Computed properties of Sr2ZrSnO6 (P21/c)

The starting structure is a calculated one from the Alexandria database (agm004934411).

How was it computed?
The geometry is from HSE06 (our DFT code, 420 eV cutoff) under symmetry constraints. Values from r2SCAN (our DFT code) and the machine-learned potential SevenNet-l3i5+D3(BJ) follow a separate relaxation.

Computing times, on virtual CPUs of a shared AMD EPYC server
Method | k-points | One run
HSE06 (our DFT code) | 5×4×3 | 74 s on 4 CPUs
HSE06 (VASP) | 3×3×2 | not given
r2SCAN (our DFT code) | 5×4×3 | 79 s on 1 CPU
r2SCAN+D3(BJ)-ATM (our DFT code) | 5×4×3 | 51 s on 1 CPU
HISS (our DFT code) | 3×2×2 | 1.7 min on 1 CPU
SevenNet-l3i5+D3(BJ) | n/a | under 1 s on 1 CPU
One run is the wall time to compute the 20-atom cell from scratch, at fixed geometry with those k-points, plus any analysis of its bands, orbitals and charges, which differs between methods. Semilocal runs correct the energies, forces and stresses of HSE06 (VASP) for a coarse k-mesh, and a single run's time leaves them out.

Where are the atoms?
The crystal is monoclinic (P21/c). Its primitive cell in POSCAR format:
Sr2ZrSnO6
1.0
5.7447 0 0.0001
0 5.7729 0
-5.7382 0 8.1332
O Sr Zr Sn
12 4 2 2
Direct
0.1845 0.5145 0.7515
0.8155 0.4855 0.2485
0.8155 0.0145 0.7485
0.1845 0.9855 0.2515
0.2553 0.2171 0.5354
0.7447 0.7829 0.4646
0.7447 0.7171 0.9646
0.2553 0.2829 0.0354
0.3186 0.7196 0.535
0.6814 0.2804 0.465
0.6814 0.2196 0.965
0.3186 0.7804 0.035
0.2562 0.5263 0.2504
0.7438 0.4737 0.7496
0.7438 0.0263 0.2496
0.2562 0.9737 0.7504
0 0.5 0.5
0 0 0
0.5 0.5 0
0.5 0 0.5

What does the calculation predict?
Property | HSE06 | r2SCAN | SevenNet-l3i5+D3(BJ)
Band gap (eV) | 5.99 | 4.87 | n/a
Formation energy (eV/atom) | −2.861 | −3.056 | −2.861
Volume per atom (Å³) | 13.49 | 13.57 | 13.80
Bulk modulus (GPa) | n/a | n/a | 155
Harmonic-mean electron mass (m_e) | n/a | 0.580 | n/a

In HSE06 the gap is indirect; the conduction edge is mainly Zr d and Sn s.

What is known of its stability?
At 0 K, PBEsol in our DFT code finds no imaginary vibration at the zone centre.